Relaxed structures: NaAgTa2N4

The Ag and Na atoms of NaAgTa2N4 were arranged in different patterns on the sites that they share. All patterns used one cell of 24 atoms with 6 of these sites, and the atoms and the lattice relaxed.

NaAgTa2N4 (C2), I-4 order, relaxed in HSE06 (VASP):
{"group": "C2", "cell": {"a": 7.333, "b": 9.051, "c": 5.186, "beta": 134.97}, "sites": [["Ag", "2b", 0, 0.25, 0.5], ["N", "4c", 0.1707, 0.6259, 0.4196], ["N", "4c", 0.2489, 0.374, 0.0781], ["Na", "2a", 0, 0.0002, 0], ["Ta", "2a", 0, 0.5, 0], ["Ta", "2b", 0, 0.75, 0.5]]}

NaAgTa2N4 (started in C2), I-4 order, relaxed in PBEsol (VASP) (doubtful: it relaxed to a cell whose proportions differ from the given one's by over 8%):
{"group": "I-4", "cell": {"a": 5.102, "c": 9.108}, "sites": [["Ag", "2c", 0, 0.5, 0.25], ["N", "8g", 0.1801, 0.7533, 0.6273], ["Na", "2a", 0, 0, 0], ["Ta", "2b", 0, 0, 0.5], ["Ta", "2d", 0, 0.5, 0.75]]}

NaAgTa2N4 (C2), I-4 order, relaxed in r2SCAN (VASP):
{"group": "C2", "cell": {"a": 7.302, "b": 9.087, "c": 5.162, "beta": 134.99}, "sites": [["Ag", "2b", 0, 0.2501, 0.5], ["N", "4c", 0.1751, 0.626, 0.4239], ["N", "4c", 0.2489, 0.374, 0.0738], ["Na", "2a", 0, 0.0001, 0], ["Ta", "2a", 0, 0.4999, 0], ["Ta", "2b", 0, 0.75, 0.5]]}

NaAgTa2N4 (C2), C2 order, relaxed in PBEsol (VASP) (doubtful: it relaxed to a cell whose proportions differ from the given one's by over 8%):
{"group": "C2", "cell": {"a": 7.251, "b": 9.101, "c": 11.429, "beta": 108.49}, "sites": [["Ag", "2b", 0, 0.3314, 0.5], ["Ag", "4c", 0.1678, 0.5789, 0.3324], ["N", "4c", 0.0414, 0.9571, 0.643], ["N", "4c", 0.0641, 0.2016, 0.1973], ["N", "4c", 0.1137, 0.7005, 0.1427], ["N", "4c", 0.1284, 0.458, 0.6846], ["N", "4c", 0.195, 0.4497, 0.969], ["N", "4c", 0.2254, 0.708, 0.5159], ["Na", "2a", 0, 0.0776, 0], ["Na", "4c", 0.1649, 0.8269, 0.8323], ["Ta", "2a", 0, 0.575, 0], ["Ta", "2b", 0, 0.8321, 0.5], ["Ta", "4c", 0.1593, 0.3272, 0.8251], ["Ta", "4c", 0.1678, 0.0807, 0.3417]]}

NaAgTa2N4 (C2), C2 order, relaxed in r2SCAN (VASP):
{"group": "C2", "cell": {"a": 7.331, "b": 9.074, "c": 11.566, "beta": 108.47}, "sites": [["Ag", "2b", 0, 0.3319, 0.5], ["Ag", "4c", 0.1689, 0.5796, 0.3333], ["N", "4c", 0.0363, 0.9552, 0.6421], ["N", "4c", 0.0608, 0.2017, 0.1958], ["N", "4c", 0.1122, 0.7026, 0.1406], ["N", "4c", 0.133, 0.457, 0.6887], ["N", "4c", 0.1946, 0.451, 0.9701], ["N", "4c", 0.224, 0.7068, 0.5206], ["Na", "2a", 0, 0.0762, 0], ["Na", "4c", 0.166, 0.8272, 0.8323], ["Ta", "2a", 0, 0.5762, 0], ["Ta", "2b", 0, 0.8314, 0.5], ["Ta", "4c", 0.1614, 0.3276, 0.8281], ["Ta", "4c", 0.1668, 0.0802, 0.3385]]}
